Crystal record: NaBaAgSnTe4 (I-4)

NaBaAgSnTe4 was modelled from NaBaAgSnS4 (I-4) by replacing S by Te.

Structure relaxed by r2SCAN in our DFT code. Also run on that structure: the hybrid HSE06 (our DFT code). Relaxed separately: PBEsol (our DFT code) and the machine-learned potential PET-OMAD-S.

Computing times, on virtual CPUs of a shared AMD EPYC server
Method | k-points | One run
r2SCAN (our DFT code) | 5×5×5 | 1.6 min on 1 CPU
PBEsol (our DFT code) | 5×5×5 | 58 s on 1 CPU
SCAN (GPAW) | 5×5×5 | not given
TASK (VASP) | 5×5×5 | not given
HISS (our DFT code) | 3×3×3 | 42 s on 2 CPUs
HSE06 (our DFT code) | 3×3×3 | 41 s on 2 CPUs
PET-OMAD-S | n/a | under 1 s on 1 CPU
One run is the wall time to compute the 8-atom cell from scratch, at fixed geometry with those k-points, plus any analysis of its bands, orbitals and charges, which differs between methods.

Spin-orbit coupling is left out of the properties listed below, though the crystal holds Te.

The crystal is tetragonal, I-4 (No. 82), with a = 8.022 Å, c = 8.910 Å. Its sites are Na 2a (0, 0, 0); Te 8g (0.214, 0.311, 0.077); Ag 2b (0, 0, 1/2); Sn 2c (0, 1/2, 1/4); Ba 2d (1/2, 0, 1/4). Ba has 8 Te at 3.70 to 3.72 Å; Na has 4 Te at 3.10 Å; Ag has 4 Te at 2.84 Å.

Property | r2SCAN | HSE06 | PBEsol | PET-OMAD-S
Band gap (eV) | 0.85 | 1.21 | 0.66 | n/a
Formation energy (eV/atom) | −0.860 | n/a | −0.678 | −0.664
Volume per atom (Å³) | 35.83 | n/a | 34.10 | 34.15
Harmonic-mean electron mass (m_e) | 0.906 | n/a | 1.025 | n/a
Harmonic-mean hole mass (m_e) | 1.10 | n/a | 0.75 | n/a

In r2SCAN the valence edge is mainly Te p; the conduction edge is mainly Te p and Sn s. TASK in the program VASP disagrees on the harmonic-mean hole mass, giving 1.51 m_e.

At 0 K, r2SCAN finds no imaginary vibration at the zone centre, though PBEsol finds it unstable against strain.